Tetragonal NaSnSi from first principles

This crystal was modelled from NaAlSi (P4/nmm) by replacing Al by Sn.

How was it computed?
The geometry is from PBEsol (420 eV cutoff) under symmetry constraints. Values from the machine-learned potential PET-MAD-S 1.6 follow a separate relaxation.

Computing times, on virtual CPUs of a shared Intel Xeon (Granite Rapids) server
Method | k-points | One run
PBEsol | 10×10×5 | 53 s on 1 CPU
r2SCAN | 10×10×5 | 32 s on 1 CPU
PET-MAD-S 1.6 | n/a | under 1 s on 1 CPU
One run is the wall time to compute the 6-atom cell from scratch, at fixed geometry with those k-points, plus any analysis of its bands, orbitals and charges, which differs between methods.

The cell's proportions changed by 23% as it relaxed. PBEsol: This metal's shear constants change too much with the k-mesh or smearing to give. The plasma energy is the unscreened one, from the bands' slopes on the Fermi surface, which was sampled on a fine grid of its own, and not on the k-mesh. It is not the plasmon's energy, which is shifted by transitions between bands. Among metals that have been measured, Drude fits to optical data mostly come within 10% of such values for simple and noble metals. They are up to about 40% lower for transition metals and their compounds, and lower still for strongly correlated ones. The mean over directions is a root mean square, and can be far from the value in any one direction: here the values in the basal plane and along c differ by a factor of up to 6.2. In so anisotropic a metal, the value for the direction that conducts least is rough, and can be off twofold or more. The product ρλ of resistivity and mean free path follows from the Fermi surface alone, which was sampled on a fine grid of its own, and not on the k-mesh. It assumes one mean free path λ for all electrons, and gives neither ρ nor λ by itself. The smaller it is, the less resistivity a thin film's or wire's surfaces add. As a guide to real films it is rough: among metals that have been measured, fits to resistivity against thickness match it for some, and are larger for most, at times tenfold. The mean over directions is a harmonic one, and can be far from the value in any one direction: here the values in the basal plane and along c differ more than tenfold.

Where are the atoms?
The crystal is tetragonal (P4/nmm). Its primitive cell in fractional coordinates:
a, b, c = 4.774, 4.774, 6.875 Å; α, β, γ = 90°, 90°, 90°
Na 0.5 0 0.6421
Na 0 0.5 0.3579
Sn 0 0 0
Sn 0.5 0.5 0
Si 0.5 0 0.2081
Si 0 0.5 0.7919

What does the calculation predict?
Property | PBEsol | PET-MAD-S 1.6
Formation energy (eV/atom) | 0.074 | 0.116
Volume per atom (Å³) | 26.12 | 26.10
Drude plasma energy (mean over directions), in eV | 5.24 | n/a
Resistivity times mean free path, ρλ (mean over directions), in 10⁻¹⁶ Ω m² | 19.8 | n/a

It has no band gap in PBEsol.

What is known of its stability?
At 0 K, PBEsol finds an imaginary vibration in a supercell of 108 atoms, which may only come from too few k-points. In PBEsol it is unstable against its elements.